Ta2NbWAs4 (P-6m2)

This crystal was built from Ta2NbWN4 (P-6m2; itself made from TaN by substitution) by replacing N by As.

Structure relaxed by r2SCAN in the program VASP. Relaxed separately: the machine-learned potential PET-MAD-S 1.6.

Computing times, on virtual CPUs of a shared server
Method | k-points | One run
r2SCAN (VASP) | 12×12×3 | not given
r2SCAN (GPAW) | 12×12×3 | 4.8 min on 8 CPUs
rSCAN (VASP) | 12×12×3 | not given
PET-MAD-S 1.6 | n/a | under 1 s on 1 CPU
One run is the wall time to compute the 8-atom cell from scratch, at fixed geometry with those k-points, plus any analysis of its bands, orbitals and charges, which differs between methods.

The density of states is a broadened average over interpolated bands, and can be 20% or more from the value at the Fermi level itself.

The crystal is hexagonal (P-6m2). Its primitive cell in JSON:
{"lattice_angstrom": [[3.4003, 0.0, 0.0], [-1.7002, 2.9448, 0.0], [0.0, 0.0, 13.6871]], "species": ["As", "As", "As", "As", "Nb", "Ta", "Ta", "W"], "fractional": [[0.6667, 0.3333, 0.8731], [0.6667, 0.3333, 0.1269], [0.6667, 0.3333, 0.3794], [0.6667, 0.3333, 0.6206], [0.0, 0.0, 0.0], [0.0, 0.0, 0.2531], [0.0, 0.0, 0.7469], [0.0, 0.0, 0.5]]}

Property | r2SCAN | PET-MAD-S 1.6
Formation energy (eV/atom) | −0.482 | −0.480
Volume per atom (Å³) | 17.13 | 17.07
Bulk modulus (GPa) | n/a | 164
Density of states at E_F (states/eV per atom) | 0.34 | n/a

It has no band gap in r2SCAN, and the states at the Fermi level are mainly Ta d and W d.

At 0 K, PET-MAD-S 1.6 finds no imaginary vibration in a supercell of 32 atoms.